Relaxed structures: ZrRhCuIn

In ZrRhCuIn, every Rh atom was replaced by Ni, Pd or Au. Each began in the structure of ZrRhCuIn, and the atoms and the lattice relaxed within its symmetry.

ZrRhCuIn (F-43m), relaxed in PBEsol (VASP):
{"group": "F-43m", "cell": {"a": 6.41}, "sites": [["Cu", "4d", 0.25, 0.25, 0.75], ["In", "4b", 0, 0, 0.5], ["Rh", "4c", 0.25, 0.25, 0.25], ["Zr", "4a", 0, 0, 0]]}

ZrRhCuIn (F-43m), relaxed in WC (Quantum ESPRESSO):
{"group": "F-43m", "cell": {"a": 6.413}, "sites": [["Cu", "4d", 0.25, 0.25, 0.75], ["In", "4b", 0, 0, 0.5], ["Rh", "4c", 0.25, 0.25, 0.25], ["Zr", "4a", 0, 0, 0]]}

ZrNiCuIn (F-43m), relaxed in PBEsol (VASP):
{"group": "F-43m", "cell": {"a": 6.283}, "sites": [["Cu", "4d", 0.25, 0.25, 0.75], ["In", "4b", 0, 0, 0.5], ["Ni", "4c", 0.25, 0.25, 0.25], ["Zr", "4a", 0, 0, 0]]}

ZrPdCuIn (F-43m), relaxed in PBEsol (VASP):
{"group": "F-43m", "cell": {"a": 6.449}, "sites": [["Cu", "4d", 0.25, 0.25, 0.75], ["In", "4b", 0, 0, 0.5], ["Pd", "4c", 0.25, 0.25, 0.25], ["Zr", "4a", 0, 0, 0]]}

ZrAuCuIn (F-43m), relaxed in PBEsol (VASP):
{"group": "F-43m", "cell": {"a": 6.556}, "sites": [["Au", "4c", 0.25, 0.25, 0.25], ["Cu", "4d", 0.25, 0.25, 0.75], ["In", "4b", 0, 0, 0.5], ["Zr", "4a", 0, 0, 0]]}

ZrAuCuIn (F-43m), relaxed in WC (Quantum ESPRESSO):
{"group": "F-43m", "cell": {"a": 6.56}, "sites": [["Au", "4c", 0.25, 0.25, 0.25], ["Cu", "4d", 0.25, 0.25, 0.75], ["In", "4b", 0, 0, 0.5], ["Zr", "4a", 0, 0, 0]]}

ZrAuCuIn (F-43m), held on the lattice of ZrRhCuIn, relaxed in r2SCAN (VASP):
{"group": "F-43m", "cell": {"a": 6.455}, "sites": [["Au", "4c", 0.25, 0.25, 0.25], ["Cu", "4d", 0.25, 0.25, 0.75], ["In", "4b", 0, 0, 0.5], ["Zr", "4a", 0, 0, 0]]}

ZrAuCuIn (F-43m), held on the lattice of ZrRhCuIn, relaxed in PBEsol (VASP):
{"group": "F-43m", "cell": {"a": 6.41}, "sites": [["Au", "4c", 0.25, 0.25, 0.25], ["Cu", "4d", 0.25, 0.25, 0.75], ["In", "4b", 0, 0, 0.5], ["Zr", "4a", 0, 0, 0]]}
